Relaxed structures: LaAlO3

Films of LaAlO3 with (100) faces were cut to different thicknesses. Each has the bulk's composition, and bare surfaces. Indices refer to the conventional cell of the ordered crystal (I4/mcm). The in-plane lattice was held at the bulk's, and all atoms relaxed.

LaAlO3 (I4/mcm), relaxed in LDA (CP2K):
{"group": "I4/mcm", "cell": {"a": 5.294, "c": 7.528}, "sites": [["Al", "4c", 0, 0, 0], ["La", "4b", 0, 0.5, 0.25], ["O", "4a", 0, 0, 0.25], ["O", "8h", 0.2247, 0.2753, 0]]}

The (100) surface of LaAlO3 (I4/mcm), 5.4 Å film, relaxed in LDA (CP2K):
20
Lattice="5.2934 0 0 0 7.5294 0 0 0 18.0332" pbc="T T F"
O 4.201 0 6.728
O 1.093 3.765 6.728
La 0 1.882 7.559
La 0 5.647 7.559
O 2.647 1.882 7.825
O 2.647 5.647 7.825
Al 2.839 0 7.879
Al 2.454 3.765 7.879
O 1.131 0 8.569
O 4.163 3.765 8.569
O 3.777 0 9.464
O 1.516 3.765 9.464
Al 0.193 0 10.154
O 0 1.882 10.208
Al 5.101 3.765 10.154
O 0 5.647 10.208
La 2.647 1.882 10.474
La 2.647 5.647 10.474
O 1.554 0 11.305
O 3.739 3.765 11.305

The (100) surface of LaAlO3 (I4/mcm), 8.1 Å film, relaxed in LDA (CP2K):
30
Lattice="5.2934 0 0 0 7.5294 0 0 0 20.7268" pbc="T T F"
O 4.274 0 6.72
O 1.019 3.765 6.72
La 0 1.882 7.635
La 0 5.647 7.635
O 2.647 1.882 7.716
O 2.647 5.647 7.716
Al 2.84 0 7.797
Al 2.454 3.765 7.797
O 1.179 0 8.718
O 4.115 3.765 8.718
O 3.799 0 9.334
O 1.494 3.765 9.334
Al 0 0 10.363
O 0 1.882 10.363
La 2.647 1.882 10.363
Al 0 3.765 10.363
O 0 5.647 10.363
La 2.647 5.647 10.363
O 1.494 0 11.393
O 3.799 3.765 11.393
O 4.115 0 12.009
O 1.179 3.765 12.009
Al 2.454 0 12.929
Al 2.84 3.765 12.929
O 2.647 1.882 13.011
O 2.647 5.647 13.011
La 0 1.882 13.092
La 0 5.647 13.092
O 1.019 0 14.007
O 4.274 3.765 14.007

The (100) surface of LaAlO3 (I4/mcm), 10.8 Å film, relaxed in LDA (CP2K):
40
Lattice="5.2934 0 0 0 7.5294 0 0 0 23.4205" pbc="T T F"
O 4.286 0 6.736
O 1.008 3.765 6.736
La 0 1.882 7.661
O 2.647 1.882 7.731
La 0 5.647 7.661
O 2.647 5.647 7.731
Al 2.848 0 7.814
Al 2.445 3.765 7.814
O 1.193 0 8.763
O 4.1 3.765 8.763
O 3.806 0 9.337
O 1.487 3.765 9.337
Al 0.019 0 10.375
O 0 1.882 10.36
La 2.647 1.882 10.388
Al 5.275 3.765 10.375
O 0 5.647 10.36
La 2.647 5.647 10.388
O 1.508 0 11.494
O 3.785 3.765 11.494
O 4.155 0 11.926
O 1.138 3.765 11.926
Al 2.665 0 13.046
La 0 1.882 13.032
Al 2.628 3.765 13.046
La 0 5.647 13.032
O 2.647 1.882 13.06
O 2.647 5.647 13.06
O 1.16 0 14.084
O 4.134 3.765 14.084
O 3.84 0 14.658
O 1.453 3.765 14.658
Al 0.201 0 15.607
Al 5.092 3.765 15.607
O 0 1.882 15.69
O 0 5.647 15.69
La 2.647 1.882 15.759
La 2.647 5.647 15.759
O 1.639 0 16.685
O 3.654 3.765 16.685
